Orthorhombic SnHgSTe from first principles

This crystal was derived from PbHgSTe (Pmm2; itself made from PbS by substitution) by replacing Pb by Sn.

How was it computed?
The geometry is from r2SCAN (VASP, 450 eV cutoff) under symmetry constraints. Values from PBEsol (VASP) and the machine-learned potential PET-OMAD-S follow a separate relaxation.

Computing times, on virtual CPUs of a shared Intel Xeon server
Method | k-points | One run
r2SCAN (VASP) | 8×7×8 | not given
r2SCAN (GPAW) | 8×7×8 | 1.7 min on 8 CPUs
PBEsol (VASP) | 8×7×8 | not given
SCAN (VASP) | 8×7×8 | not given
HSE06 (VASP) | 5×4×5 | not given
PET-OMAD-S | n/a | under 1 s on 1 CPU
One run is the wall time to compute the 4-atom cell from scratch, at fixed geometry with those k-points, plus any analysis of its bands, orbitals and charges, which differs between methods.

A machine-learned potential finds that this structure, once disturbed, distorts and gains at least 10 meV per atom. The formation energy's elemental references include the S8 molecule. The Fermi velocity is from interpolated bands, which at times puts it 10 to 20% too low. The density of states is a broadened average over interpolated bands, and can be 20% or more from the value at the Fermi level itself.

What does the calculation predict?
Property | r2SCAN | PBEsol | PET-OMAD-S
Formation energy (eV/atom) | −0.180 | −0.184 | −0.197
Volume per atom (Å³) | 28.32 | 26.98 | 27.05
Bulk modulus (GPa) | n/a | n/a | 32
Density of states at E_F (states/eV per atom) | 0.16 | 0.18 | n/a
Shear modulus (GPa) | n/a | n/a | 17
Debye temperature from elasticity (K) | n/a | n/a | 170
Highest phonon at Γ (cm⁻¹) | n/a | n/a | 205
Mean Fermi velocity (10⁵ m/s) | 5.9 | 5.9 | n/a

It has no band gap in r2SCAN.

What is known of its stability?
At 0 K, local-orbital LDA in the program CP2K finds no imaginary vibration at the zone centre, though PET-OMAD-S finds a vibration that is very soft or unstable.

Where are the atoms?
{"space_group": "Pmm2 (No. 25)", "abc_angstrom": [4.38, 5.566, 4.647], "angles": [90, 90, 90], "sites": [["S", "1b", 0, 0.5, 0.2106], ["Te", "1c", 0.5, 0, 0.6609], ["Hg", "1d", 0.5, 0.5, 0.9085], ["Sn", "1a", 0, 0, 0.2201]]}